Relaxed structures: Pb8S3SeTe4

One point defect at a time was put into Pb8S3SeTe4: Pb vacancy (next to 3 S and 3 Te); Se-on-Pb antisite (next to 3 S and 3 Te); Li interstitial. The perfect cell has 32 atoms. Its lattice was held, and the atoms relaxed.

A neutral Pb vacancy (next to 3 S and 3 Te) in Pb8S3SeTe4 (R-3m), 32-atom cell, relaxed in r2SCAN:
{"group": "R3m", "cell": {"a": 8.882, "c": 43.412}, "sites": [["Pb", "3a", 0, 0, 0.127], ["Pb", "3a", 0, 0, 0.3817], ["Pb", "3a", 0, 0, 0.6227], ["Pb", "9b", 0.0029, 0.5015, 0.6204], ["Pb", "9b", 0.1699, 0.3399, 0.4567], ["Pb", "9b", 0.1726, 0.3452, 0.7131], ["Pb", "9b", 0.1737, 0.3474, 0.2134], ["S", "9b", 0.0401, 0.52, 0.2518], ["S", "9b", 0.1677, 0.3355, 0.08], ["Se", "3a", 0, 0, 0.2478], ["Se", "3a", 0, 0, 0.7481], ["Te", "3a", 0, 0, 0.4981], ["Te", "3a", 0, 0, 0.9981], ["Te", "9b", 0.006, 0.503, 0.4994], ["Te", "9b", 0.0074, 0.5037, 0.9976]]}

A neutral Pb vacancy (next to 3 S and 3 Te) in Pb8S3SeTe4 (R-3m), 32-atom cell, relaxed in PBEsol:
{"group": "R3m", "cell": {"a": 8.763, "c": 42.829}, "sites": [["Pb", "3a", 0, 0, 0.3791], ["Pb", "3a", 0, 0, 0.6202], ["Pb", "3a", 0, 0, 0.8734], ["Pb", "9b", 0.0069, 0.5035, 0.621], ["Pb", "9b", 0.009, 0.5045, 0.1211], ["Pb", "9b", 0.1671, 0.3342, 0.2116], ["Pb", "9b", 0.1703, 0.3407, 0.7137], ["S", "9b", 0.0033, 0.5016, 0.2508], ["S", "9b", 0.1773, 0.3547, 0.0826], ["Se", "3a", 0, 0, 0.2509], ["Se", "3a", 0, 0, 0.7509], ["Te", "3a", 0, 0, 0.0012], ["Te", "3a", 0, 0, 0.5008], ["Te", "9b", 0.169, 0.3379, 0.3336], ["Te", "9b", 0.1703, 0.3406, 0.8332]]}

A neutral Se-on-Pb antisite (next to 3 S and 3 Te) in Pb8S3SeTe4 (R-3m), 32-atom cell, relaxed in r2SCAN:
{"group": "R3m", "cell": {"a": 8.882, "c": 43.412}, "sites": [["Pb", "3a", 0, 0, 0.1154], ["Pb", "3a", 0, 0, 0.3781], ["Pb", "3a", 0, 0, 0.6216], ["Pb", "9b", 0.007, 0.5035, 0.3768], ["Pb", "9b", 0.0118, 0.5059, 0.1205], ["Pb", "9b", 0.017, 0.5085, 0.6194], ["Pb", "9b", 0.1718, 0.3437, 0.2157], ["S", "9b", 0.0111, 0.5055, 0.2539], ["S", "9b", 0.1703, 0.3407, 0.0863], ["Se", "3a", 0, 0, 0.2532], ["Se", "3a", 0, 0, 0.7512], ["Se", "3a", 0, 0, 0.8436], ["Te", "3a", 0, 0, 0.0018], ["Te", "3a", 0, 0, 0.5024], ["Te", "9b", 0.0049, 0.5024, 0.0021], ["Te", "9b", 0.1783, 0.3565, 0.8362]]}

A neutral Se-on-Pb antisite (next to 3 S and 3 Te) in Pb8S3SeTe4 (R-3m), 32-atom cell, relaxed in PBEsol:
{"group": "R3m", "cell": {"a": 8.763, "c": 42.829}, "sites": [["Pb", "3a", 0, 0, 0.3781], ["Pb", "3a", 0, 0, 0.6214], ["Pb", "3a", 0, 0, 0.8853], ["Pb", "9b", 0.0113, 0.5056, 0.1171], ["Pb", "9b", 0.1695, 0.339, 0.9558], ["Pb", "9b", 0.1716, 0.3432, 0.2122], ["Pb", "9b", 0.1744, 0.3489, 0.7133], ["S", "9b", 0.007, 0.5035, 0.2479], ["S", "9b", 0.1716, 0.3432, 0.0799], ["Se", "3a", 0, 0, 0.1569], ["Se", "3a", 0, 0, 0.2486], ["Se", "3a", 0, 0, 0.747], ["Te", "3a", 0, 0, 0.4976], ["Te", "3a", 0, 0, 0.9981], ["Te", "9b", 0.0269, 0.5134, 0.4978], ["Te", "9b", 0.1693, 0.3386, 0.3317]]}

A neutral Li interstitial in Pb8S3SeTe4 (R-3m), 32-atom cell, relaxed in r2SCAN:
{"group": "R3m", "cell": {"a": 8.882, "c": 43.412}, "sites": [["Li", "3a", 0, 0, 0.8123], ["Pb", "3a", 0, 0, 0.1205], ["Pb", "3a", 0, 0, 0.376], ["Pb", "3a", 0, 0, 0.6198], ["Pb", "3a", 0, 0, 0.8845], ["Pb", "9b", 0.0047, 0.5024, 0.6214], ["Pb", "9b", 0.0303, 0.5152, 0.1182], ["Pb", "9b", 0.1674, 0.3348, 0.2121], ["Pb", "9b", 0.1677, 0.3355, 0.7117], ["S", "9b", 0.1682, 0.3364, 0.0829], ["S", "9b", 0.1682, 0.3365, 0.5844], ["Se", "3a", 0, 0, 0.2507], ["Se", "3a", 0, 0, 0.7524], ["Te", "3a", 0, 0, 0.0011], ["Te", "3a", 0, 0, 0.5013], ["Te", "9b", 0.168, 0.336, 0.8336], ["Te", "9b", 0.1686, 0.3373, 0.3336]]}

A neutral Li interstitial in Pb8S3SeTe4 (R-3m), 32-atom cell, relaxed in PBEsol:
{"group": "R3m", "cell": {"a": 8.763, "c": 42.829}, "sites": [["Li", "3a", 0, 0, 0.1879], ["Pb", "3a", 0, 0, 0.1162], ["Pb", "3a", 0, 0, 0.38], ["Pb", "3a", 0, 0, 0.6231], ["Pb", "3a", 0, 0, 0.8804], ["Pb", "9b", 0.0022, 0.5011, 0.6213], ["Pb", "9b", 0.0027, 0.5013, 0.1205], ["Pb", "9b", 0.1693, 0.3385, 0.7118], ["Pb", "9b", 0.1811, 0.3622, 0.2146], ["S", "9b", 0.0008, 0.5004, 0.2509], ["S", "9b", 0.001, 0.5005, 0.7493], ["Se", "3a", 0, 0, 0.248], ["Se", "3a", 0, 0, 0.7493], ["Te", "3a", 0, 0, 0.4985], ["Te", "3a", 0, 0, 0.9991], ["Te", "9b", 0.0029, 0.5015, 0], ["Te", "9b", 0.0038, 0.5019, 0.5]]}
